HfCu6Ga (P4/mmm)

This crystal was built from HfRh6Ga (P4/mmm) by replacing Rh by Cu.

Method
Our DFT code relaxed the cell in r2SCAN, with our DFT code's soft PAW datasets, plane waves to 500 eV, Gaussian smearing of 0.1 eV. That geometry also served for the hybrid HSE06 (our DFT code). A copy was also relaxed with PBEsol (our DFT code) and the machine-learned potential PET-OMat-S.

Computing times, on virtual CPUs of a shared AMD EPYC server
Method | k-points | One run
r2SCAN (our DFT code) | 7×7×10 | 67 s on 1 CPU
PBEsol (our DFT code) | 7×7×10 | 43 s on 1 CPU
MS0 (VASP) | 7×7×10 | not given
LAK (VASP) | 7×7×10 | not given
HSE06 (our DFT code) | 6×6×8 | 65 s on 6 CPUs
HSE03 (our DFT code) | 6×6×8 | 59 s on 6 CPUs
PET-OMat-S | n/a | under 1 s on 1 CPU
One run is the wall time to compute the 8-atom cell from scratch, at fixed geometry with those k-points, plus any analysis of its bands, orbitals and charges, which differs between methods.

HSE06 tends to make a metal's bands too wide and its moments too large, so a GGA is often nearer to measurement. The density of states is a broadened average over interpolated bands, and can be 20% or more from the value at the Fermi level itself.

Structure
data_HfCu6Ga
_symmetry_space_group_name_H-M 'P4/mmm'
_symmetry_Int_Tables_number 123
_cell_length_a 5.491
_cell_length_b 5.491
_cell_length_c 3.519
_cell_angle_alpha 90
_cell_angle_beta 90
_cell_angle_gamma 90
loop_
_atom_site_label
_atom_site_fract_x
_atom_site_fract_y
_atom_site_fract_z
Ga1 0.5 0.5 0
Cu1 0 0.5 0
Cu2 0.2611 0.2611 0.5
Hf1 0 0 0

Properties
Property | r2SCAN | HSE06 | PBEsol | PET-OMat-S
Formation energy (eV/atom) | −0.005 | n/a | −0.018 | −0.025
Volume per atom (Å³) | 13.26 | n/a | 13.08 | 13.60
Bulk modulus (GPa) | n/a | n/a | 146 | 125
Density of states at E_F (states/eV per atom) | 0.48 | 0.37 | 0.52 | n/a
Highest phonon at Γ (cm⁻¹) | n/a | n/a | 217 | 207

It has no band gap in r2SCAN, and the states at the Fermi level are mainly Hf d and Cu d. It has none in HSE06 or HSE03 either.

Stability
At 0 K, PBEsol finds an imaginary vibration in a supercell of 128 atoms, which may only come from too few k-points.